Crystal record: Sc2Rh2Zn (Immm)

This crystal was built from Sc2Ni2Zn (Immm) by replacing Ni by Rh.

How was it computed?
r2SCAN: meta-GGA DFT (our DFT code), gave the structure
PBEsol: plane-wave DFT (our DFT code), relaxed for itself

Computing times, on virtual CPUs of a shared AMD EPYC server
Method | k-points | One run
r2SCAN (our DFT code) | 11×11×11 | 96 s on 1 CPU
PBEsol (our DFT code) | 11×11×11 | 62 s on 1 CPU
MS-PBEl (VASP) | 11×11×11 | not given
r2SCAN+rVV10 (VASP) | 11×11×11 | not given
HSE06 (our DFT code) | 9×9×9 | 45 s on 8 CPUs
HISS (our DFT code) | 9×9×9 | 55 s on 8 CPUs
PBEsol+DMFT (w2dynamics) | 10×10×10 | not given
One run is the wall time to compute the 5-atom cell from scratch, at fixed geometry with those k-points, plus any analysis of its bands, orbitals and charges, which differs between methods. DMFT's k-points and times are for primitive cells, which can have fewer atoms, and one run covers its bands and all the iterations of its loop.

The plasma energy is the unscreened one, from the bands' slopes on the Fermi surface, which was sampled on a fine grid of its own, and not on the k-mesh. It is not the plasmon's energy, which is shifted by transitions between bands. Among metals that have been measured, Drude fits to optical data mostly come within 10% of such values for simple and noble metals. They are up to about 40% lower for transition metals and their compounds, and lower still for strongly correlated ones. The mean over directions is a root mean square. The resistivity is only the part that phonons cause in a perfect, ordered crystal, by the Boltzmann equation with harmonic phonons and no thermal expansion. In tests, half of 74 compounds measured 1.1 to 2 times r2SCAN's value, or 1.2 to 2.1 times PBEsol's, in part from their defects. A quarter measured more, carbides often several times as much, and a few about a third less than was computed. The mean over directions is the inverse of the mean conductivity, and is near a polycrystal's value.

Where are the atoms?
The crystal is orthorhombic (Immm). Its primitive cell in POSCAR format:
Sc2Rh2Zn
1.0
-2.0257 2.8311 3.7634
2.0257 -2.8311 3.7634
2.0257 2.8311 -3.7634
Sc Rh Zn
2 2 1
Direct
0.2966 0.2966 0
0.7034 0.7034 0
0.2663 0 0.2663
0.7337 0 0.7337
0 0.5 0.5

What does the calculation predict?
Property | r2SCAN | PBEsol
Formation energy (eV/atom) | −0.832 | −0.752
Volume per atom (Å³) | 17.27 | 16.93
Resistivity from phonons at 300 K (mean over directions), in μΩ cm | 21.7 | 21.7
Drude plasma energy (mean over directions), in eV | 4.47 | 4.35

It has no band gap in r2SCAN, and the states at the Fermi level are mainly Sc d and Rh d. It has none in HSE06 or HISS either. Dynamical mean-field theory (PBEsol+DMFT in w2dynamics; U = 4.5 eV and J = 0.67 eV on Rh d) describes the paramagnet at 600 K. Such results depend on U and J. The paramagnet is a Fermi liquid. It has a mass enhancement of 1.0 and no large unscreened d moment.

What is known of its stability?
At 0 K, r2SCAN finds no imaginary vibration in a supercell of 320 atoms.